GdLaAu4 (F-43m)

This crystal was derived from GdLaPt4 (F-43m; itself made from GdPt2 by substitution) by replacing Pt by Au.

VASP relaxed the cell in PBEsol, with PBE PAW potentials (La, Gd, Au), a 500 eV cutoff, Gaussian smearing of 0.1 eV. That geometry also served for r2SCAN (VASP). A copy was also relaxed with the machine-learned potential PET-OMat-S.

Computing times, on virtual CPUs of a shared server
Method | k-points | One run
PBEsol (VASP) | 9×9×9 | 4.3 min on 16 CPUs
r2SCAN (VASP) | 9×9×9 | 6.8 min on 4 CPUs
PET-OMat-S | n/a | under 1 s on 1 CPU
One run is the wall time to compute the 6-atom cell from scratch, at fixed geometry with those k-points, plus any analysis of its bands, orbitals and charges, which differs between methods.

A machine-learned potential finds that this structure, once disturbed, distorts and gains at least 8 meV per atom. The density of states is a broadened average over interpolated bands, and can be 20% or more from the value at the Fermi level itself. PBEsol: Without U the 4f levels lie too near the Fermi level. r2SCAN: Without U the 4f levels lie too near the Fermi level. The spins were started parallel, and another order may lie lower.

data_GdLaAu4
_symmetry_space_group_name_H-M 'F-43m'
_symmetry_Int_Tables_number 216
_cell_length_a 7.975
_cell_length_b 7.975
_cell_length_c 7.975
_cell_angle_alpha 90
_cell_angle_beta 90
_cell_angle_gamma 90
loop_
_atom_site_label
_atom_site_fract_x
_atom_site_fract_y
_atom_site_fract_z
La1 0 0 0
Gd1 0.25 0.25 0.75
Au1 0.1246 0.1246 0.3754

Property | Method and value
Formation energy (eV/atom) | PET-OMat-S gives −0.555
Spin moment per atom (μB) | PBEsol gives 1.19, r2SCAN gives 1.28
Volume per atom (Å³) | PBEsol gives 21.13, PET-OMat-S gives 22.35
Bulk modulus (GPa) | PET-OMat-S gives 88
Density of states at E_F (states/eV per atom) | PBEsol gives 1.12, r2SCAN gives 0.84

It has no band gap in PBEsol.

At 0 K, PET-OMat-S finds a vibration that is very soft or unstable.